Computed properties of Sr2YSbO6 (C2/m)

This crystal was built from Sr2ScSbO6 (C2/m) by replacing Sc by Y.

We optimised the atoms and lattice with plane-wave HSE06 in our DFT code, keeping the symmetry. We then ran G0W0@HSE06 (VASP) on the result. For comparison we relaxed it with r2SCAN (our DFT code).

Computing times, on virtual CPUs of a shared AMD EPYC server
Method | k-points | One run
HSE06 (our DFT code) | 6×6×6 | 58 s on 4 CPUs
HSE06 (VASP) | 3×3×3 | not given
r2SCAN (our DFT code) | 6×6×6 | 51 s on 1 CPU
MS2 (VASP) | 6×6×6 | not given
TASK (VASP) | 6×6×6 | not given
DD-RSH-CAM+SOC (our DFT code) | 3×3×3 | 3.3 min on 2 CPUs
G0W0@HSE06 (VASP) | 2×2×2 | not given
evGW0@r2SCAN (VASP) | 2×2×2 | not given
G0W0+BSE (VASP) | 5×5×5 | not given
One run is the wall time to compute the 10-atom cell from scratch, at fixed geometry with those k-points, plus any analysis of its bands, orbitals and charges, which differs between methods. One run of DD-RSH-CAM+SOC (our DFT code) leaves out the run for its permittivity. Semilocal runs correct the energies, forces and stresses of HSE06 (VASP) for a coarse k-mesh, and a single run's time leaves them out. The time of a method with +BSE in its name includes its semilocal bands and screening, but not the run whose gap it borrows.

The G0W0@HSE06 gap is rough, as its basis and k-mesh aren't fully converged. Spin-orbit coupling is left out of the properties listed below, though the crystal holds Sb.

Monoclinic, C2/m (No. 12), with a = 10.028 Å, b = 5.828 Å, c = 5.854 Å, β = 125.0°
O 4i (0.2662, 0, 0.183), 8j (0.0458, 0.262, 0.312)
Y 2a (0, 0, 0)
Sr 4i (0.2476, 0, 0.736)
Sb 2d (0, 1/2, 1/2)

Sr has 5 O at 2.52 to 2.64 Å; Y has 6 O at 2.22 to 2.23 Å; Sb has 6 O at 1.98 to 1.99 Å.

At 0 K, PBEsol in the program VASP finds it unstable, with imaginary vibration at the zone centre (down to 71i cm⁻¹).

Band gap (eV): HSE06 gives 5.76, G0W0@HSE06 gives 6.55, r2SCAN gives 4.73
Formation energy (eV/atom): HSE06 gives −2.755, r2SCAN gives −2.943
Volume per atom (Å³): HSE06 gives 14.01, r2SCAN gives 14.09
Harmonic-mean electron mass (m_e): r2SCAN gives 0.428

In HSE06 the gap is indirect. The self-consistent evGW0@r2SCAN in the program VASP gives a band gap of 6.41 eV. Local-orbital optB88-vdW in the program SIESTA disagrees on the harmonic-mean electron mass, giving 0.561 m_e. TASK in the program VASP disagrees on the harmonic-mean electron mass, giving 0.550 m_e. Excitons were added by the Bethe-Salpeter equation (G0W0+BSE, in VASP), on r2SCAN bands moved rigidly to the gap of G0W0@HSE06. In tests, such excitons' binding energies lay 10 to 90% above those of published calculations. The ions are held still. In a polar crystal their screening weakens the real binding, at times severalfold if it is well under 1 eV. The equation's k-mesh and limited bands can put its refractive index 5% off, or 10% near the absorption edge. Too narrow a borrowed gap puts the excitons too low by as much, and an index too high. In G0W0+BSE, the lowest direct exciton's binding energy is 0.79 eV and the mean refractive index at 589 nm is 1.91. The binding energy counts from the smallest direct gap, and that exciton is dark or weak.